KLiInAs (R3m)

KLiInAs was modelled from KLiTlSb (R3m) by replacing Sb by As, then replacing Tl by In.

VASP relaxed the cell in r2SCAN, with PBE PAW potentials (Li_sv, K_sv, As, In_d), a 520 eV cutoff, Gaussian smearing of 0.1 eV. That geometry also served for the hybrid HSE06 (VASP) and RPA@r2SCAN (VASP). A copy was also relaxed with PBEsol (GPAW).

Computing times, on virtual CPUs of a shared Intel Xeon server
Method | k-points | One run
r2SCAN (VASP) | 11×11×11 | not given
PBEsol (GPAW) | 11×11×11 | 5.2 min on 2 CPUs
SCAN (VASP) | 11×11×11 | not given
mBEEF (VASP) | 11×11×11 | not given
HSE06 (VASP) | 10×10×10 | not given
RPA@r2SCAN (VASP) | n/a | not given
One run is the wall time to compute the 4-atom cell from scratch, at fixed geometry with those k-points, plus any analysis of its bands, orbitals and charges, which differs between methods. HSE06 (VASP) takes its exact exchange from every second k-point along each axis. The RPA's time for a cell covers about twenty starts of its program, on the primitive cell and several k-meshes, which count as one run.

The RPA's numerical error is about 5 meV per atom in a crystal with a clear gap and 15 in one without, or at times three times that, so it doesn't resolve smaller differences.

Band gap (eV): r2SCAN gives 0.96, HSE06 gives 1.10, PBEsol gives 0.57
Formation energy (eV/atom): r2SCAN gives −0.533, PBEsol gives −0.382, RPA@r2SCAN gives −0.471
Volume per atom (Å³): r2SCAN gives 27.96, PBEsol gives 27.33
Harmonic-mean hole mass (m_e): r2SCAN gives 0.53, PBEsol gives 0.45

In r2SCAN the gap is indirect; the valence edge is mainly As p and In p.

At 0 K, the machine-learned potential MACE-MPA-0 finds no imaginary vibration in a supercell of 16 atoms.

The crystal is trigonal (R3m). Its primitive cell in extended XYZ format, in Å:
4
Lattice="-4.315 0 0 2.1575 -3.7369 0 2.1575 1.2456 6.9355" pbc="T T T"
Li 0 -2.491 2.587
K 0 0 0.059
As -2.158 -1.246 2.581
In 0 0 4.201